Relaxed structures: Ca5ZnO6

Films of Ca5ZnO6 with (010) faces were cut to different thicknesses. Each has the bulk's composition, and bare surfaces. Indices refer to the conventional cell of the ordered crystal (C2/m). On the cubic axes of the simpler crystal in which Ca and Zn aren't told apart, (010) is of the type {110}. The in-plane lattice was held at the bulk's, and all atoms relaxed.

Ca5ZnO6 (C2/m), relaxed in PBEsol:
{"group": "C2/m", "cell": {"a": 5.741, "b": 9.956, "c": 5.729, "beta": 109.38}, "sites": [["Ca", "2a", 0, 0, 0], ["Ca", "4g", 0, 0.3361, 0], ["Ca", "4h", 0, 0.1672, 0.5], ["O", "4i", 0.2422, 0.5, 0.2571], ["O", "8j", 0.245, 0.3375, 0.7469], ["Zn", "2d", 0, 0.5, 0.5]]}

Ca5ZnO6 (C2/m), relaxed in r2SCAN+D3(BJ):
{"group": "C2/m", "cell": {"a": 5.744, "b": 9.963, "c": 5.733, "beta": 109.37}, "sites": [["Ca", "2a", 0, 0, 0], ["Ca", "4g", 0, 0.3358, 0], ["Ca", "4h", 0, 0.1672, 0.5], ["O", "4i", 0.2411, 0.5, 0.2583], ["O", "8j", 0.2443, 0.3381, 0.7464], ["Zn", "2d", 0, 0.5, 0.5]]}

The (010) surface of Ca5ZnO6 (C2/m), 5.0 Å film, relaxed in HSE06:
12
Lattice="5.7612 0.0021 0 -1.9137 5.4458 0 0 0 16.3293" pbc="T T F"
Ca 0 0 6.606
Ca 1.924 2.724 6.605
O 3.787 1.284 6.651
O 0.061 4.164 6.651
Zn 2.881 0.001 8.165
O 0.941 1.377 8.165
Ca -0.957 2.723 8.165
O 2.907 4.071 8.165
Ca 0 0 9.723
O 3.787 1.284 9.679
Ca 1.924 2.724 9.724
O 0.061 4.164 9.679

The (010) surface of Ca5ZnO6 (C2/m), 5.0 Å film, relaxed in PBEsol:
12
Lattice="5.7294 0.0002 0 -1.9049 5.4153 0 0 0 16.3293" pbc="T T F"
Ca 0 0 6.611
Ca 1.912 2.708 6.61
O 3.764 1.274 6.659
O 0.06 4.141 6.659
Zn 2.865 0 8.165
O 0.928 1.374 8.165
Ca -0.952 2.708 8.165
O 2.897 4.041 8.165
Ca 0 0 9.718
O 3.764 1.274 9.67
Ca 1.912 2.708 9.719
O 0.06 4.141 9.67

The (010) surface of Ca5ZnO6 (C2/m), 5.0 Å film, relaxed in r2SCAN:
12
Lattice="5.7577 0.0012 0 -1.9134 5.4423 0 0 0 16.3293" pbc="T T F"
Ca 0 0 6.601
Ca 1.922 2.722 6.601
O 3.781 1.279 6.657
O 0.063 4.165 6.657
Zn 2.879 0.001 8.165
O 0.939 1.377 8.165
Ca -0.957 2.721 8.165
O 2.905 4.067 8.165
Ca 0 0 9.728
O 3.781 1.279 9.672
Ca 1.922 2.722 9.729
O 0.063 4.165 9.672

The (010) surface of Ca5ZnO6 (C2/m), 5.0 Å film, relaxed in r2SCAN+D3(BJ):
12
Lattice="5.7329 0.0004 0 -1.9059 5.4184 0 0 0 16.3293" pbc="T T F"
Ca 0 0 6.598
Ca 1.914 2.709 6.597
O 3.766 1.274 6.653
O 0.061 4.145 6.653
Zn 2.866 0 8.165
O 0.939 1.368 8.165
Ca -0.953 2.709 8.165
O 2.888 4.051 8.165
Ca 0 0 9.732
O 3.766 1.274 9.676
Ca 1.914 2.709 9.732
O 0.061 4.145 9.676

The (010) surface of Ca5ZnO6 (C2/m), 10.0 Å film, relaxed in HSE06:
24
Lattice="5.7612 0.0021 0 -1.9137 5.4458 0 0 0 21.3073" pbc="T T F"
Ca 0 0 6.563
O 3.807 1.31 6.599
Ca 1.924 2.724 6.585
O 0.041 4.138 6.599
Zn 2.881 0.001 7.773
O 0.988 1.338 8.017
O 2.859 4.109 8.017
Ca -0.957 2.723 8.141
Ca 0 0 9.802
O 3.86 1.394 9.851
Ca 1.924 2.724 9.89
O -0.013 4.054 9.851
Ca 2.881 0.001 11.418
O 0.944 1.331 11.457
Ca -0.957 2.723 11.505
O 2.903 4.117 11.457
Ca 0 0 13.167
O 3.816 1.387 13.29
O 0.032 4.061 13.29
Zn 1.924 2.724 13.534
Ca 2.881 0.001 14.722
O 0.998 1.415 14.708
Ca -0.957 2.723 14.744
O 2.85 4.032 14.708

The (010) surface of Ca5ZnO6 (C2/m), 10.0 Å film, relaxed in PBEsol:
24
Lattice="5.7294 0.0002 0 -1.9049 5.4153 0 0 0 21.3073" pbc="T T F"
Ca 0 0 6.587
O 3.785 1.301 6.631
Ca 1.912 2.708 6.606
O 0.039 4.115 6.631
Zn 2.865 0 7.816
O 0.971 1.34 8.041
O 2.854 4.075 8.041
Ca -0.952 2.708 8.156
Ca 0 0 9.807
O 3.838 1.382 9.861
Ca 1.912 2.708 9.888
O -0.013 4.034 9.861
Ca 2.865 0 11.42
O 0.939 1.326 11.447
O 2.885 4.089 11.447
Ca -0.952 2.708 11.501
Ca 0 0 13.151
O 3.806 1.368 13.266
O 0.018 4.048 13.266
Zn 1.912 2.708 13.491
Ca 2.865 0 14.701
O 0.992 1.407 14.677
Ca -0.952 2.708 14.721
O 2.833 4.008 14.677

The (010) surface of Ca5ZnO6 (C2/m), 10.0 Å film, relaxed in r2SCAN:
24
Lattice="5.7577 0.0012 0 -1.9134 5.4423 0 0 0 21.3073" pbc="T T F"
Ca 0 0 6.567
O 3.8 1.302 6.618
Ca 1.922 2.722 6.586
O 0.044 4.141 6.618
Zn 2.879 0.001 7.813
O 0.983 1.342 8.032
O 2.861 4.102 8.032
Ca -0.957 2.721 8.143
Ca 0 0 9.802
O 3.855 1.385 9.847
O -0.011 4.059 9.847
Ca 1.922 2.722 9.882
Ca 2.879 0.001 11.425
O 0.946 1.338 11.46
Ca -0.957 2.721 11.505
O 2.898 4.106 11.46
Ca 0 0 13.164
O 3.818 1.38 13.275
O 0.027 4.063 13.275
Zn 1.922 2.722 13.494
Ca 2.879 0.001 14.722
O 1.001 1.42 14.69
Ca -0.957 2.721 14.741
O 2.843 4.023 14.69

The (010) surface of Ca5ZnO6 (C2/m), 10.0 Å film, relaxed in r2SCAN+D3(BJ):
24
Lattice="5.7329 0.0004 0 -1.9059 5.4184 0 0 0 21.3073" pbc="T T F"
Ca 0 0 6.574
O 3.782 1.294 6.628
Ca 1.914 2.709 6.592
O 0.045 4.124 6.628
Zn 2.866 0 7.851
O 0.981 1.335 8.048
O 2.846 4.084 8.048
Ca -0.953 2.709 8.148
Ca 0 0 9.806
O 3.835 1.371 9.843
O -0.008 4.048 9.843
Ca 1.914 2.709 9.878
Ca 2.866 0 11.429
O 0.945 1.339 11.464
Ca -0.953 2.709 11.501
O 2.882 4.08 11.464
Ca 0 0 13.159
O 3.799 1.375 13.26
O 0.028 4.044 13.26
Zn 1.914 2.709 13.456
Ca 2.866 0 14.716
O 0.998 1.415 14.679
Ca -0.953 2.709 14.733
O 2.829 4.004 14.679

The (010) surface of Ca5ZnO6 (C2/m), 14.9 Å film, relaxed in HSE06:
36
Lattice="5.7612 0.0021 0 -1.9137 5.4458 0 0 0 26.2854" pbc="T T F"
Ca 0 0 6.56
O 3.799 1.301 6.592
Ca 1.924 2.724 6.574
O 0.049 4.147 6.592
Zn 2.881 0.001 7.812
O 0.98 1.345 8.023
O 2.867 4.103 8.023
Ca -0.957 2.723 8.117
Ca 0 0 9.791
O 3.86 1.372 9.801
Ca 1.924 2.724 9.842
O -0.013 4.076 9.801
Ca 2.881 0.001 11.444
O 0.967 1.374 11.496
Ca -0.957 2.723 11.498
O 2.88 4.074 11.496
Ca 0 0 13.143
O 3.741 1.428 13.143
Zn 1.924 2.724 13.143
O 0.107 4.019 13.143
Ca 2.881 0.001 14.842
O 0.967 1.374 14.789
Ca -0.957 2.723 14.787
O 2.88 4.074 14.789
Ca 1.924 2.724 16.443
Ca 0 0 16.495
O 3.86 1.372 16.485
O -0.013 4.076 16.485
Ca -0.957 2.723 18.169
O 0.98 1.345 18.262
O 2.867 4.103 18.262
Zn 2.881 0.001 18.474
Ca 0 0 19.726
O 3.799 1.301 19.693
Ca 1.924 2.724 19.711
O 0.049 4.147 19.693

The (010) surface of Ca5ZnO6 (C2/m), 14.9 Å film, relaxed in PBEsol:
36
Lattice="5.7294 0.0002 0 -1.9049 5.4153 0 0 0 26.2854" pbc="T T F"
Ca 0 0 6.598
O 3.778 1.293 6.638
Ca 1.912 2.708 6.611
O 0.047 4.123 6.638
Zn 2.865 0 7.868
O 0.963 1.345 8.062
Ca -0.952 2.708 8.146
O 2.861 4.071 8.062
Ca 0 0 9.811
O 3.836 1.362 9.826
O -0.011 4.054 9.826
Ca 1.912 2.708 9.859
Ca 2.865 0 11.456
O 0.96 1.363 11.5
Ca -0.952 2.708 11.507
O 2.865 4.052 11.5
Ca 0 0 13.143
O 3.731 1.411 13.143
Zn 1.912 2.708 13.143
O 0.093 4.005 13.143
Ca 2.865 0 14.83
O 0.96 1.363 14.785
Ca -0.952 2.708 14.779
O 2.865 4.052 14.785
Ca 1.912 2.708 16.426
Ca 0 0 16.475
O 3.836 1.362 16.46
O -0.011 4.054 16.46
Ca -0.952 2.708 18.139
O 0.963 1.345 18.224
O 2.861 4.071 18.224
Zn 2.865 0 18.417
O 3.778 1.293 19.647
O 0.047 4.123 19.647
Ca 0 0 19.688
Ca 1.912 2.708 19.674

The (010) surface of Ca5ZnO6 (C2/m), 14.9 Å film, relaxed in r2SCAN:
36
Lattice="5.7577 0.0012 0 -1.9134 5.4423 0 0 0 26.2854" pbc="T T F"
Ca 0 0 6.563
O 3.793 1.295 6.611
Ca 1.922 2.722 6.576
O 0.051 4.149 6.611
Zn 2.879 0.001 7.847
O 0.976 1.347 8.038
O 2.868 4.097 8.038
Ca -0.957 2.721 8.121
Ca 0 0 9.793
O 3.854 1.365 9.802
Ca 1.922 2.722 9.841
O -0.009 4.078 9.802
Ca 2.879 0.001 11.448
O 0.966 1.374 11.498
Ca -0.957 2.721 11.498
O 2.878 4.069 11.498
Ca 0 0 13.143
O 3.743 1.425 13.143
Zn 1.922 2.722 13.143
O 0.102 4.019 13.143
Ca 2.879 0.001 14.838
O 0.966 1.374 14.787
Ca -0.957 2.721 14.787
O 2.878 4.069 14.787
Ca 1.922 2.722 16.444
Ca 0 0 16.492
O 3.854 1.365 16.484
O -0.009 4.078 16.484
O 0.976 1.347 18.248
Ca -0.957 2.721 18.164
O 2.868 4.097 18.248
Zn 2.879 0.001 18.439
Ca 0 0 19.722
O 3.793 1.295 19.674
Ca 1.922 2.722 19.709
O 0.051 4.149 19.674

The (010) surface of Ca5ZnO6 (C2/m), 14.9 Å film, relaxed in r2SCAN+D3(BJ):
36
Lattice="5.7329 0.0004 0 -1.9059 5.4184 0 0 0 26.2854" pbc="T T F"
Ca 0 0 6.581
O 3.776 1.288 6.631
Ca 1.914 2.709 6.593
O 0.051 4.131 6.631
Zn 2.866 0 7.891
O 0.974 1.339 8.062
Ca -0.953 2.709 8.137
O 2.853 4.079 8.062
Ca 0 0 9.806
O 3.833 1.353 9.81
O -0.006 4.066 9.81
Ca 1.914 2.709 9.85
Ca 2.866 0 11.457
O 0.963 1.371 11.507
Ca -0.953 2.709 11.504
O 2.864 4.048 11.507
Ca 0 0 13.143
O 3.73 1.416 13.143
Zn 1.914 2.709 13.143
O 0.097 4.003 13.143
Ca 2.866 0 14.829
O 0.963 1.371 14.778
Ca -0.953 2.709 14.782
O 2.864 4.048 14.778
Ca 1.914 2.709 16.435
Ca 0 0 16.479
O 3.833 1.353 16.476
O -0.006 4.066 16.476
Ca -0.953 2.709 18.148
O 0.974 1.339 18.223
O 2.853 4.079 18.223
Zn 2.866 0 18.394
Ca 0 0 19.705
O 3.776 1.288 19.655
Ca 1.914 2.709 19.693
O 0.051 4.131 19.655
